Relaxed structures: RuCoNi2Si8

Hydrostatic pressure was applied to RuCoNi2Si8. The atoms and the lattice relaxed at each pressure.

RuCoNi2Si8 (R3m), at 2 GPa, relaxed in PBEsol (VASP):
{"group": "R3m", "cell": {"a": 3.79, "c": 37.956}, "sites": [["Co", "3a", 0, 0, 0.7533], ["Ni", "3a", 0, 0, 0.2466], ["Ni", "3a", 0, 0, 0.5003], ["Ru", "3a", 0, 0, 0.9994], ["Si", "3a", 0, 0, 0.0651], ["Si", "3a", 0, 0, 0.186], ["Si", "3a", 0, 0, 0.309], ["Si", "3a", 0, 0, 0.4376], ["Si", "3a", 0, 0, 0.5613], ["Si", "3a", 0, 0, 0.6935], ["Si", "3a", 0, 0, 0.8122], ["Si", "3a", 0, 0, 0.9358]]}

RuCoNi2Si8 (R3m), at 4 GPa, relaxed in PBEsol (VASP):
{"group": "R3m", "cell": {"a": 3.776, "c": 37.837}, "sites": [["Co", "3a", 0, 0, 0.2467], ["Ni", "3a", 0, 0, 0.4997], ["Ni", "3a", 0, 0, 0.7534], ["Ru", "3a", 0, 0, 0.0006], ["Si", "3a", 0, 0, 0.0643], ["Si", "3a", 0, 0, 0.1878], ["Si", "3a", 0, 0, 0.3065], ["Si", "3a", 0, 0, 0.4388], ["Si", "3a", 0, 0, 0.5623], ["Si", "3a", 0, 0, 0.6912], ["Si", "3a", 0, 0, 0.814], ["Si", "3a", 0, 0, 0.9349]]}

RuCoNi2Si8 (R3m), at 6 GPa, relaxed in PBEsol (VASP):
{"group": "R3m", "cell": {"a": 3.763, "c": 37.726}, "sites": [["Co", "3a", 0, 0, 0.7534], ["Ni", "3a", 0, 0, 0.2466], ["Ni", "3a", 0, 0, 0.5003], ["Ru", "3a", 0, 0, 0.9994], ["Si", "3a", 0, 0, 0.0652], ["Si", "3a", 0, 0, 0.186], ["Si", "3a", 0, 0, 0.3087], ["Si", "3a", 0, 0, 0.4377], ["Si", "3a", 0, 0, 0.5612], ["Si", "3a", 0, 0, 0.6936], ["Si", "3a", 0, 0, 0.8122], ["Si", "3a", 0, 0, 0.9357]]}

RuCoNi2Si8 (R3m), at 8 GPa, relaxed in PBEsol (VASP):
{"group": "R3m", "cell": {"a": 3.75, "c": 37.62}, "sites": [["Co", "3a", 0, 0, 0.7534], ["Ni", "3a", 0, 0, 0.2466], ["Ni", "3a", 0, 0, 0.5003], ["Ru", "3a", 0, 0, 0.9994], ["Si", "3a", 0, 0, 0.0652], ["Si", "3a", 0, 0, 0.186], ["Si", "3a", 0, 0, 0.3086], ["Si", "3a", 0, 0, 0.4378], ["Si", "3a", 0, 0, 0.5611], ["Si", "3a", 0, 0, 0.6936], ["Si", "3a", 0, 0, 0.8122], ["Si", "3a", 0, 0, 0.9357]]}
